Relaxed structures: NaMgAs

Films of NaMgAs with (001) faces were cut to different thicknesses. Each has the bulk's composition, and bare surfaces. The in-plane lattice was held at the bulk's, and all atoms relaxed.

The (001) surface of NaMgAs (P4/nmm), 7.2 Å film, relaxed in PBE (GPAW):
6
Lattice="4.4232 0 0 0 4.4232 0 0 0 18.2653" pbc="T T F"
Na 2.212 0 6.636
As 0 2.212 7.537
Mg 0 0 9.133
Mg 2.212 2.212 9.133
As 2.212 0 10.728
Na 0 2.212 11.629

The (001) surface of NaMgAs (P4/nmm), 14.4 Å film, relaxed in PBE (GPAW):
12
Lattice="4.4232 0 0 0 4.4232 0 0 0 25.4562" pbc="T T F"
Na 2.212 0 6.636
As 0 2.212 7.545
Mg 0 0 9.143
Mg 2.212 2.212 9.143
As 2.212 0 10.7
Na 0 2.212 11.764
Na 2.212 0 13.692
As 0 2.212 14.756
Mg 0 0 16.313
Mg 2.212 2.212 16.313
As 2.212 0 17.911
Na 0 2.212 18.82

The (001) surface of NaMgAs (P4/nmm), 21.6 Å film, relaxed in PBE (GPAW):
18
Lattice="4.4232 0 0 0 4.4232 0 0 0 32.6471" pbc="T T F"
Na 2.212 0 6.638
As 0 2.212 7.547
Mg 0 0 9.146
Mg 2.212 2.212 9.146
As 2.212 0 10.703
Na 0 2.212 11.769
Na 2.212 0 13.693
As 0 2.212 14.763
Mg 0 0 16.324
Mg 2.212 2.212 16.324
As 2.212 0 17.884
Na 0 2.212 18.955
Na 2.212 0 20.878
As 0 2.212 21.945
Mg 0 0 23.501
Mg 2.212 2.212 23.501
As 2.212 0 25.1
Na 0 2.212 26.009
